Relaxed structures: WMoN2

In WMoN2, every Mo atom was replaced by Al or Ta. Each began in the structure of WMoN2, and the atoms and the lattice relaxed within its symmetry.

WAlN2 (P3m1), relaxed in r2SCAN+rVV10+SOC:
{"group": "P3m1", "cell": {"a": 2.97, "c": 5.763}, "sites": [["Al", "1b", "1/3", "2/3", 0.3737], ["N", "1b", "1/3", "2/3", 0.05], ["N", "1c", "2/3", "1/3", 0.4872], ["W", "1c", "2/3", "1/3", 0.8391]]}

WTaN2 (P3m1), relaxed in r2SCAN:
{"group": "P3m1", "cell": {"a": 3.048, "c": 6.158}, "sites": [["N", "1b", "1/3", "2/3", 0.0294], ["N", "1c", "2/3", "1/3", 0.5268], ["Ta", "1b", "1/3", "2/3", 0.3496], ["W", "1c", "2/3", "1/3", 0.8442]]}

WTaN2 (P3m1), relaxed in r2SCAN+rVV10+SOC:
{"group": "P3m1", "cell": {"a": 3.034, "c": 6.168}, "sites": [["N", "1b", "1/3", "2/3", 0.0295], ["N", "1c", "2/3", "1/3", 0.5274], ["Ta", "1b", "1/3", "2/3", 0.3491], ["W", "1c", "2/3", "1/3", 0.8439]]}

WTaN2 (P3m1), held on the lattice of WMoN2, relaxed in r2SCAN:
{"group": "P3m1", "cell": {"a": 2.921, "c": 6.331}, "sites": [["N", "1b", "1/3", "2/3", 0.0318], ["N", "1c", "2/3", "1/3", 0.5333], ["Ta", "1b", "1/3", "2/3", 0.3437], ["W", "1c", "2/3", "1/3", 0.8413]]}

WTaN2 (P3m1), held on the lattice of WMoN2, relaxed in r2SCAN+rVV10+SOC:
{"group": "P3m1", "cell": {"a": 2.911, "c": 6.331}, "sites": [["N", "1b", "1/3", "2/3", 0.0319], ["N", "1c", "2/3", "1/3", 0.5334], ["Ta", "1b", "1/3", "2/3", 0.3435], ["W", "1c", "2/3", "1/3", 0.8412]]}
